Relaxed structures: AuSn

Films of AuSn were cut with (001), (010), (100) or (110) faces. Each has the bulk's composition, and bare surfaces. The in-plane lattice was held at the bulk's, and all atoms relaxed.

The (010) surface of AuSn (Pnma), 10.7 Å film, relaxed in PBEsol:
24
Lattice="5.5499 0 0 0 8.6613 0 0 0 21.8808" pbc="T T F"
Sn 0.866 2.966 6.569
Sn 1.909 7.297 6.569
Au 3.717 3.531 6.725
Au 4.608 7.862 6.725
Au 0.936 0.738 8.225
Au 1.839 5.069 8.225
Sn 3.668 1.299 8.373
Sn 4.656 5.63 8.373
Sn 0.826 3.001 9.93
Sn 1.949 7.331 9.93
Au 3.664 3.553 10.194
Au 4.661 7.884 10.194
Au 0.889 0.778 11.687
Au 1.886 5.108 11.687
Sn 3.601 1.33 11.95
Sn 4.724 5.661 11.95
Sn 0.893 3.032 13.508
Sn 1.881 7.362 13.508
Au 3.711 3.592 13.656
Au 4.614 7.923 13.656
Au 0.942 0.799 15.156
Au 1.833 5.13 15.156
Sn 3.641 1.364 15.311
Sn 4.684 5.695 15.311

The (010) surface of AuSn (Pnma), 10.7 Å film, relaxed in r2SCAN:
24
Lattice="5.5962 0 0 0 8.6019 0 0 0 21.8808" pbc="T T F"
Sn 0.788 3.077 6.329
Sn 2.01 7.378 6.329
Au 3.685 3.581 6.615
Au 4.71 7.882 6.615
Au 1.11 0.862 7.974
Au 1.688 5.163 7.974
Sn 3.84 1.353 8.341
Sn 4.554 5.654 8.341
Sn 0.946 3.045 9.793
Sn 1.853 7.346 9.793
Au 3.798 3.516 10.266
Au 4.597 7.817 10.266
Au 1 0.785 11.615
Au 1.799 5.086 11.615
Sn 3.744 1.256 12.088
Sn 4.651 5.557 12.088
Sn 1.042 2.948 13.54
Sn 1.756 7.249 13.54
Au 3.908 3.439 13.907
Au 4.486 7.74 13.907
Au 0.887 0.72 15.266
Au 1.911 5.021 15.266
Sn 3.586 1.224 15.552
Sn 4.808 5.525 15.552

The (100) surface of AuSn (Pnma), 8.7 Å film, relaxed in PBEsol:
8
Lattice="3.5523 0 0 0 5.5499 0 0 0 20.0268" pbc="T T F"
Sn 0.888 4.739 6.589
Au 0.888 1.834 7.286
Au 2.664 3.699 8.537
Sn 2.664 0.827 9.243
Sn 0.888 3.602 10.783
Au 0.888 0.924 11.49
Au 2.664 4.609 12.741
Sn 2.664 1.964 13.438

The (100) surface of AuSn (Pnma), 8.7 Å film, relaxed in r2SCAN:
8
Lattice="3.6571 0 0 0 5.5962 0 0 0 20.0268" pbc="T T F"
Sn 0.914 4.756 6.606
Au 0.914 1.816 7.337
Au 2.743 3.762 8.535
Sn 2.743 0.859 9.254
Sn 0.914 3.657 10.773
Au 0.914 0.963 11.492
Au 2.743 4.614 12.69
Sn 2.743 1.957 13.421

The (110) surface of AuSn (Pnma), 9.9 Å film, relaxed in PBEsol:
24
Lattice="9.3614 0 0 0 5.5499 0 0 0 22.2873" pbc="T T F"
Au 4.109 3.663 6.745
Sn 4.665 0.838 6.807
Au 2.144 1.774 7.61
Sn 1.609 4.607 7.57
Sn 8.863 1.947 8.415
Au 8.303 4.671 8.356
Sn 5.736 3.641 8.984
Au 6.277 0.908 9.08
Sn 3.576 0.875 9.944
Au 2.98 3.704 9.924
Au 0.976 1.928 10.837
Sn 0.423 4.745 10.798
Sn 7.553 1.97 11.49
Au 7 4.703 11.45
Sn 4.4 3.65 12.343
Au 4.997 0.929 12.363
Au 1.7 3.683 13.207
Sn 2.24 0.866 13.303
Au 9.035 1.896 13.932
Sn 8.474 4.722 13.872
Sn 6.367 1.832 14.718
Au 5.833 4.549 14.677
Au 3.867 0.888 15.542
Sn 3.312 3.613 15.48

The (110) surface of AuSn (Pnma), 9.9 Å film, relaxed in r2SCAN:
24
Lattice="9.3463 0 0 0 5.5962 0 0 0 22.2873" pbc="T T F"
Au 4.186 3.674 6.621
Sn 4.707 0.826 6.652
Au 2.154 1.7 7.422
Sn 1.687 4.555 7.513
Au 8.349 4.701 8.334
Sn 8.878 1.954 8.364
Sn 5.726 3.735 8.941
Au 6.272 0.969 8.968
Sn 3.57 0.966 9.853
Au 2.993 3.799 9.956
Au 0.963 1.93 10.812
Sn 0.448 4.769 10.841
Sn 7.515 1.971 11.447
Au 7 4.728 11.475
Au 4.971 1.001 12.332
Sn 4.394 3.764 12.435
Sn 2.237 0.937 13.346
Au 1.692 3.767 13.32
Sn 8.431 4.753 13.923
Au 8.96 1.903 13.953
Sn 6.276 1.757 14.774
Au 5.809 4.498 14.866
Sn 3.257 3.625 15.635
Au 3.778 0.875 15.666
